Relaxed structures: Au4Si

The outermost plane of Au on both faces of a (110) film of Au4Si was replaced by Cu, Ag or Cd. The film has 10 atoms in its cell. They relaxed, at the in-plane lattice that an earlier step gave it.

A (110) film of Au4Si, about 8 Å thick, relaxed in PBEsol (VASP):
10
Lattice="4.8477 0.0009 0 -1.6976 4.5407 0 0 0 20.2253" pbc="T T F"
Au 2.621 3.778 6.703
Au 4.027 1.686 7.88
Au 0.168 4.362 7.88
Si 1.533 2.21 8.157
Au 2.677 3.859 9.729
Au 1.102 1.588 10.497
Si 3.108 4.481 12.069
Au 3.441 2.092 12.345
Au 0.754 3.956 12.345
Au 1.046 1.507 13.523

A (110) film of Au4Si, about 8 Å thick, relaxed in r2SCAN (our DFT code):
10
Lattice="4.8477 0.0009 0 -1.6976 4.5407 0 0 0 20.2253" pbc="T T F"
Au 2.597 3.744 6.583
Au 4.052 1.682 7.8
Au 0.156 4.385 7.8
Si 1.55 2.235 8.131
Au 2.67 3.849 9.738
Au 1.095 1.579 10.487
Si 3.125 4.506 12.094
Au 3.428 2.115 12.425
Au 0.779 3.952 12.425
Au 1.022 1.473 13.642

A (110) film of Au4Si, about 8 Å thick, with Cu for the outermost Au, relaxed in PBEsol (VASP):
10
Lattice="4.8477 0.0009 0 -1.6976 4.5407 0 0 0 19.8198" pbc="T T F"
Cu 2.693 3.882 6.951
Au 3.973 1.746 7.536
Au 0.243 4.332 7.536
Si 1.49 2.148 7.925
Au 2.627 3.788 9.594
Au 1.052 1.517 10.226
Si 3.065 4.419 11.895
Au 3.516 2.063 12.284
Au 0.7 4.016 12.284
Cu 1.118 1.611 12.869

A (110) film of Au4Si, about 8 Å thick, with Cu for the outermost Au, relaxed in r2SCAN (our DFT code):
10
Lattice="4.8477 0.0009 0 -1.6976 4.5407 0 0 0 19.8198" pbc="T T F"
Cu 2.698 3.89 6.942
Au 3.989 1.765 7.439
Au 0.256 4.354 7.439
Si 1.492 2.151 7.888
Au 2.591 3.736 9.632
Au 1.016 1.465 10.188
Si 3.067 4.422 11.931
Au 3.528 2.084 12.381
Au 0.716 4.035 12.381
Cu 1.123 1.619 12.878

A (110) film of Au4Si, about 8 Å thick, with Ag for the outermost Au, relaxed in PBEsol (VASP):
10
Lattice="4.8477 0.0009 0 -1.6976 4.5407 0 0 0 19.8198" pbc="T T F"
Ag 2.671 3.851 6.488
Au 3.976 1.719 7.694
Au 0.217 4.327 7.694
Si 1.503 2.167 7.979
Au 2.657 3.831 9.503
Au 1.082 1.56 10.317
Si 3.078 4.438 11.841
Au 3.49 2.057 12.126
Au 0.704 3.989 12.126
Ag 1.096 1.58 13.332

A (110) film of Au4Si, about 8 Å thick, with Ag for the outermost Au, relaxed in r2SCAN (our DFT code):
10
Lattice="4.8477 0.0009 0 -1.6976 4.5407 0 0 0 19.8198" pbc="T T F"
Ag 2.675 3.857 6.376
Au 3.98 1.736 7.614
Au 0.232 4.336 7.614
Si 1.505 2.171 7.95
Au 2.632 3.795 9.525
Au 1.057 1.525 10.294
Si 3.081 4.441 11.87
Au 3.504 2.066 12.205
Au 0.707 4.006 12.205
Ag 1.1 1.586 13.444

A (110) film of Au4Si, about 8 Å thick, with Cd for the outermost Au, relaxed in PBEsol (VASP):
10
Lattice="4.8477 0.0009 0 -1.6976 4.5407 0 0 0 19.8198" pbc="T T F"
Cd 2.966 4.276 6.168
Au 3.775 1.989 7.48
Au 0.54 4.232 7.48
Si 1.338 1.929 7.956
Au 2.407 3.47 9.629
Au 0.832 1.2 10.191
Si 2.913 4.199 11.863
Au 3.813 1.962 12.34
Au 0.502 4.258 12.34
Cd 1.391 2.005 13.652

A (110) film of Au4Si, about 8 Å thick, with Cd for the outermost Au, relaxed in r2SCAN (our DFT code):
10
Lattice="4.8477 0.0009 0 -1.6976 4.5407 0 0 0 19.8198" pbc="T T F"
Cd 2.993 4.316 6.042
Au 3.758 2.017 7.395
Au 0.572 4.227 7.395
Si 1.325 1.91 7.936
Au 2.376 3.426 9.65
Au 0.801 1.155 10.17
Si 2.9 4.181 11.884
Au 3.845 1.957 12.425
Au 0.486 4.287 12.425
Cd 1.418 2.045 13.778
